Relaxed structures: NaAgCl2

Films of NaAgCl2 with (110) faces were cut to different thicknesses. Each has the bulk's composition, and bare surfaces. Indices refer to the conventional cell of the ordered crystal (P4/mmm). On the cubic axes of the simpler crystal in which Na and Ag aren't told apart, (110) is of the type {100}. The in-plane lattice was held at the bulk's, and all atoms relaxed.

NaAgCl2 (P4/mmm), relaxed in PBEsol (Quantum ESPRESSO):
{"group": "P4/mmm", "cell": {"a": 3.896, "c": 5.494}, "sites": [["Ag", "1a", 0, 0, 0], ["Cl", "1b", 0, 0, 0.5], ["Cl", "1c", 0.5, 0.5, 0], ["Na", "1d", 0.5, 0.5, 0.5]]}

The (110) surface of NaAgCl2 (P4/mmm), 5.5 Å film, relaxed in PBEsol (Quantum ESPRESSO):
8
Lattice="5.4944 0 0 0 5.5102 0 0 0 15.7509" pbc="T T F"
Cl 0 0 6.336
Na 2.747 0 6.51
Cl 2.747 2.755 6.461
Ag 0 2.755 6.789
Ag 0 0 8.962
Na 2.747 2.755 9.24
Cl 2.747 0 9.29
Cl 0 2.755 9.414

The (110) surface of NaAgCl2 (P4/mmm), 8.3 Å film, relaxed in PBEsol (Quantum ESPRESSO):
12
Lattice="5.4944 0 0 0 5.5102 0 0 0 18.5018" pbc="T T F"
Cl 2.747 2.755 6.385
Cl 0 0 6.503
Na 2.747 0 6.489
Ag 0 2.755 6.609
Ag 0 0 9.251
Cl 2.747 0 9.251
Cl 0 2.755 9.251
Na 2.747 2.755 9.251
Ag 0 2.755 11.892
Cl 0 0 11.999
Na 2.747 0 12.013
Cl 2.747 2.755 12.117

The (110) surface of NaAgCl2 (P4/mmm), 11.0 Å film, relaxed in PBEsol (Quantum ESPRESSO):
16
Lattice="5.4944 0 0 0 5.5102 0 0 0 21.2527" pbc="T T F"
Cl 2.747 2.755 6.398
Cl 0 0 6.457
Na 2.747 0 6.465
Ag 0 2.755 6.705
Ag 0 0 9.153
Cl 2.747 0 9.227
Na 2.747 2.755 9.218
Cl 0 2.755 9.349
Cl 0 0 11.904
Na 2.747 0 12.034
Cl 2.747 2.755 12.026
Ag 0 2.755 12.1
Ag 0 0 14.548
Cl 0 2.755 14.796
Na 2.747 2.755 14.787
Cl 2.747 0 14.854
